Computed properties of Fe2Co4InPb (R-3m)

Fe2Co4InPb was derived from Fe2Co4InSi (R-3m; itself made from Co2FeSi by substitution) by replacing Si by Pb.

How was it computed?
VASP relaxed the cell in PBE, with PBE PAW potentials (Fe, Co, In_d, Pb_d), a 500 eV cutoff, Gaussian smearing of 0.1 eV. A copy was also relaxed with the machine-learned potential SevenNet-0.

Computing times, on virtual CPUs of a shared server
Method | k-points | One run
PBE (VASP) | 10×10×10 | 2.5 min on 16 CPUs
r2SCAN (VASP) | 10×10×10 | 10 min on 16 CPUs
SevenNet-0 | n/a | under 1 s on 1 CPU
One run is the wall time to compute the 8-atom cell from scratch, at fixed geometry with those k-points, plus any analysis of its bands, orbitals and charges, which differs between methods.

The density of states is a broadened average over interpolated bands, and can be 20% or more from the value at the Fermi level itself. The orbitals' densities at the program's own Fermi level add up to more than the PBE density of states. Two such values in three are over 10% too low, and some by half. The spins were started parallel, and another order may lie lower.

What does the calculation predict?
Property | Method and value
Formation energy (eV/atom) | PBE gives 0.192, SevenNet-0 gives 0.180
Spin moment per atom (μB) | PBE gives 1.38
Volume per atom (Å³) | PBE gives 13.83, SevenNet-0 gives 13.60
Bulk modulus (GPa) | SevenNet-0 gives 178
Density of states at E_F (states/eV per atom) | PBE gives 0.31

It has no band gap in PBE.

What is known of its stability?
At 0 K, SevenNet-0 finds no imaginary vibration in a supercell of 32 atoms. In PBE it is unstable against its elements.

Where are the atoms?
The crystal is trigonal (R-3m). Its primitive cell in JSON:
{"lattice_angstrom": [[-2.1357, -3.6992, 0.0], [2.1357, -3.6992, 0.0], [0.0, 2.4661, 7.0021]], "species": ["Pb", "Fe", "Fe", "Co", "Co", "Co", "Co", "In"], "fractional": [[0.5, 0.5, 0.5], [0.253, 0.253, 0.7589], [0.747, 0.747, 0.2411], [0.374, 0.374, 0.122], [0.626, 0.626, 0.878], [0.8764, 0.8764, 0.6293], [0.1236, 0.1236, 0.3707], [0.0, 0.0, 0.0]]}